Relaxed structures: RbKPb2As2

One point defect at a time was put into RbKPb2As2: K vacancy; As vacancy (site 1 of 2); Li interstitial. The perfect cell has 24 atoms. Its lattice was held, and the atoms relaxed.

RbKPb2As2 (P3m1), relaxed in MS1 (VASP):
{"group": "P3m1", "cell": {"a": 4.326, "c": 12.965}, "sites": [["As", "1b", "1/3", "2/3", 0.3341], ["As", "1c", "2/3", "1/3", 0.8205], ["K", "1c", "2/3", "1/3", 0.5015], ["Pb", "1a", 0, 0, 0.2313], ["Pb", "1a", 0, 0, 0.718], ["Rb", "1b", "1/3", "2/3", 0.0007]]}

RbKPb2As2 (P3m1), relaxed in r2SCAN+rVV10 (VASP):
{"group": "P3m1", "cell": {"a": 4.303, "c": 12.645}, "sites": [["As", "1a", 0, 0, 0.6631], ["As", "1c", "2/3", "1/3", 0.1779], ["K", "1c", "2/3", "1/3", 0.4984], ["Pb", "1b", "1/3", "2/3", 0.2847], ["Pb", "1b", "1/3", "2/3", 0.7704], ["Rb", "1a", 0, 0, 0.9993]]}

A neutral K vacancy in RbKPb2As2 (P3m1), 24-atom cell, relaxed in r2SCAN (VASP):
{"group": "P3m1", "cell": {"a": 8.644, "c": 12.78}, "sites": [["As", "1a", 0, 0, 0.175], ["As", "1b", "1/3", "2/3", 0.6655], ["As", "3d", 0.0006, 0.5003, 0.1799], ["As", "3d", 0.3313, 0.1657, 0.6648], ["K", "3d", 0.5, 0, 0.4988], ["Pb", "1c", "2/3", "1/3", 0.2812], ["Pb", "1c", "2/3", "1/3", 0.7667], ["Pb", "3d", 0.1634, 0.3269, 0.2846], ["Pb", "3d", 0.166, 0.3321, 0.7688], ["Rb", "1b", "1/3", "2/3", 0.0004], ["Rb", "3d", 0.3358, 0.1679, 0.9988]]}

A neutral K vacancy in RbKPb2As2 (P3m1), 24-atom cell, relaxed in PBEsol (GPAW):
{"group": "P3m1", "cell": {"a": 8.544, "c": 12.677}, "sites": [["As", "1a", 0, 0, 0.1744], ["As", "1b", "1/3", "2/3", 0.6654], ["As", "3d", 0.001, 0.5005, 0.1788], ["As", "3d", 0.3304, 0.1652, 0.665], ["K", "3d", 0.5, 0, 0.4988], ["Pb", "1c", "2/3", "1/3", 0.2807], ["Pb", "1c", "2/3", "1/3", 0.7664], ["Pb", "3d", 0.1637, 0.3273, 0.2846], ["Pb", "3d", 0.1663, 0.3327, 0.77], ["Rb", "1b", "1/3", "2/3", 0.0004], ["Rb", "3d", 0.3355, 0.1678, 0.999]]}

A neutral K vacancy in RbKPb2As2 (P3m1), 24-atom cell, relaxed in MS1 (VASP):
{"group": "P3m1", "cell": {"a": 8.652, "c": 12.965}, "sites": [["As", "1a", 0, 0, 0.1766], ["As", "1b", "1/3", "2/3", 0.6674], ["As", "3d", 0.0005, 0.5003, 0.1804], ["As", "3d", 0.3319, 0.1659, 0.6681], ["K", "3d", 0.5002, 0.0003, 0.4976], ["Pb", "1c", "2/3", "1/3", 0.279], ["Pb", "1c", "2/3", "1/3", 0.7667], ["Pb", "3d", 0.1639, 0.3277, 0.2826], ["Pb", "3d", 0.1665, 0.3329, 0.7685], ["Rb", "1b", "1/3", "2/3", 0.9997], ["Rb", "3d", 0.3349, 0.1675, 0.9982]]}

A neutral As vacancy (site 1 of 2) in RbKPb2As2 (P3m1), 24-atom cell, relaxed in r2SCAN (VASP):
{"group": "P3m1", "cell": {"a": 8.644, "c": 12.78}, "sites": [["As", "1a", 0, 0, 0.1907], ["As", "3d", 0.0025, 0.5013, 0.1797], ["As", "3d", 0.3366, 0.1683, 0.6519], ["K", "1a", 0, 0, 0.4896], ["K", "3d", 0.5, 0.0001, 0.4941], ["Pb", "1c", "2/3", "1/3", 0.2832], ["Pb", "1c", "2/3", "1/3", 0.7641], ["Pb", "3d", 0.1322, 0.2643, 0.7738], ["Pb", "3d", 0.1703, 0.3406, 0.287], ["Rb", "1b", "1/3", "2/3", 0.9936], ["Rb", "3d", 0.3316, 0.1658, 0.0102]]}

A neutral As vacancy (site 1 of 2) in RbKPb2As2 (P3m1), 24-atom cell, relaxed in PBEsol (GPAW):
{"group": "P3m1", "cell": {"a": 8.544, "c": 12.677}, "sites": [["As", "1c", "2/3", "1/3", 0.1896], ["As", "3d", 0.0049, 0.5025, 0.6517], ["As", "3d", 0.1653, 0.3306, 0.1782], ["K", "1c", "2/3", "1/3", 0.4907], ["K", "3d", 0.1662, 0.3323, 0.4938], ["Pb", "1b", "1/3", "2/3", 0.283], ["Pb", "1b", "1/3", "2/3", 0.7666], ["Pb", "3d", 0.3258, 0.1629, 0.2871], ["Pb", "3d", 0.4018, 0.2009, 0.7748], ["Rb", "1a", 0, 0, 0.9933], ["Rb", "3d", 0.501, 0.002, 0.0105]]}

A neutral As vacancy (site 1 of 2) in RbKPb2As2 (P3m1), 24-atom cell, relaxed in MS1 (VASP):
{"group": "P3m1", "cell": {"a": 8.652, "c": 12.965}, "sites": [["As", "1a", 0, 0, 0.1933], ["As", "3d", 0.003, 0.5015, 0.1803], ["As", "3d", 0.3387, 0.1693, 0.6549], ["K", "1a", 0, 0, 0.4902], ["K", "3d", 0.5006, 0.0012, 0.4927], ["Pb", "1c", "2/3", "1/3", 0.2805], ["Pb", "1c", "2/3", "1/3", 0.7647], ["Pb", "3d", 0.1304, 0.2608, 0.7739], ["Pb", "3d", 0.1708, 0.3417, 0.2855], ["Rb", "1b", "1/3", "2/3", 0.9909], ["Rb", "3d", 0.331, 0.1655, 0.01]]}

A neutral Li interstitial in RbKPb2As2 (P3m1), 24-atom cell, relaxed in r2SCAN (VASP):
{"group": "P3m1", "cell": {"a": 8.644, "c": 12.78}, "sites": [["As", "1a", 0, 0, 0.186], ["As", "1b", "1/3", "2/3", 0.6531], ["As", "3d", 0.3294, 0.1647, 0.6759], ["As", "3d", 0.5015, 0.0031, 0.1858], ["K", "1a", 0, 0, 0.4836], ["K", "3d", 0.5045, 0.009, 0.5031], ["Li", "1a", 0, 0, 0.72], ["Pb", "1c", "2/3", "1/3", 0.2916], ["Pb", "1c", "2/3", "1/3", 0.7803], ["Pb", "3d", 0.168, 0.336, 0.2892], ["Pb", "3d", 0.1826, 0.3652, 0.7793], ["Rb", "1b", "1/3", "2/3", 0.0209], ["Rb", "3d", 0.3323, 0.1661, 0.0083]]}

A neutral Li interstitial in RbKPb2As2 (P3m1), 24-atom cell, relaxed in PBEsol (GPAW):
{"group": "P3m1", "cell": {"a": 8.544, "c": 12.677}, "sites": [["As", "1a", 0, 0, 0.183], ["As", "1b", "1/3", "2/3", 0.6469], ["As", "3d", 0.3313, 0.1656, 0.6762], ["As", "3d", 0.5016, 0.0032, 0.1849], ["K", "1a", 0, 0, 0.4887], ["K", "3d", 0.5059, 0.0119, 0.5021], ["Li", "1a", 0, 0, 0.7313], ["Pb", "1c", "2/3", "1/3", 0.2918], ["Pb", "1c", "2/3", "1/3", 0.7824], ["Pb", "3d", 0.1671, 0.3341, 0.2893], ["Pb", "3d", 0.1851, 0.3702, 0.7783], ["Rb", "1b", "1/3", "2/3", 0.0216], ["Rb", "3d", 0.3335, 0.1667, 0.0074]]}

A neutral Li interstitial in RbKPb2As2 (P3m1), 24-atom cell, relaxed in MS1 (VASP):
{"group": "P3m1", "cell": {"a": 8.652, "c": 12.965}, "sites": [["As", "1a", 0, 0, 0.1867], ["As", "1b", "1/3", "2/3", 0.6552], ["As", "3d", 0.3296, 0.1648, 0.678], ["As", "3d", 0.5015, 0.003, 0.1872], ["K", "1a", 0, 0, 0.4842], ["K", "3d", 0.5043, 0.0085, 0.5014], ["Li", "1a", 0, 0, 0.723], ["Pb", "1c", "2/3", "1/3", 0.29], ["Pb", "1c", "2/3", "1/3", 0.7799], ["Pb", "3d", 0.1677, 0.3354, 0.2875], ["Pb", "3d", 0.1826, 0.3653, 0.7783], ["Rb", "1b", "1/3", "2/3", 0.0203], ["Rb", "3d", 0.3329, 0.1665, 0.0079]]}

A neutral Li interstitial in RbKPb2As2 (P3m1), 24-atom cell, relaxed in r2SCAN+rVV10 (VASP):
{"group": "P3m1", "cell": {"a": 8.606, "c": 12.645}, "sites": [["As", "1a", 0, 0, 0.1854], ["As", "1b", "1/3", "2/3", 0.6495], ["As", "3d", 0.33, 0.165, 0.676], ["As", "3d", 0.5017, 0.0034, 0.1853], ["K", "1a", 0, 0, 0.4847], ["K", "3d", 0.5053, 0.0107, 0.5025], ["Li", "1a", 0, 0, 0.721], ["Pb", "1c", "2/3", "1/3", 0.2932], ["Pb", "1c", "2/3", "1/3", 0.7822], ["Pb", "3d", 0.1679, 0.3359, 0.2909], ["Pb", "3d", 0.184, 0.3679, 0.78], ["Rb", "1b", "1/3", "2/3", 0.0208], ["Rb", "3d", 0.3319, 0.166, 0.0066]]}
